Relaxed structures: In2Te

Films of In2Te with (001) faces were cut to different thicknesses. Each has the bulk's composition, and bare surfaces. The in-plane lattice was held at the bulk's, and all atoms relaxed.

The (001) surface of In2Te (C2/m), 6.2 Å film, relaxed in PBEsol:
6
Lattice="4.3674 0 0 -2.1837 6.5556 0 0 0 16.5872" pbc="T T F"
Te 0 6.505 6.653
In 2.184 4.51 6.825
In 0 2.227 6.881
In 2.184 0.062 9.706
In 2.184 4.334 9.763
Te 0 2.339 9.934

The (001) surface of In2Te (C2/m), 18.5 Å film, relaxed in PBEsol:
18
Lattice="4.3674 0 0 -2.1837 6.5556 0 0 0 28.943" pbc="T T F"
Te 2.184 0.029 6.38
In 0 2.271 6.686
In 2.184 4.598 7.073
In 0 6.514 9.448
Te 0 2.161 9.697
In 2.184 4.301 10.122
In 2.184 2.014 12.568
In 2.184 6.074 12.598
Te 0 4.086 13.542
Te 0 0.703 15.401
In 0 5.27 16.345
In 2.184 2.774 16.375
In 2.184 0.487 18.821
Te 0 2.628 19.245
In 2.184 4.83 19.495
In 2.184 0.19 21.87
In 0 2.518 22.257
Te 2.184 4.76 22.563
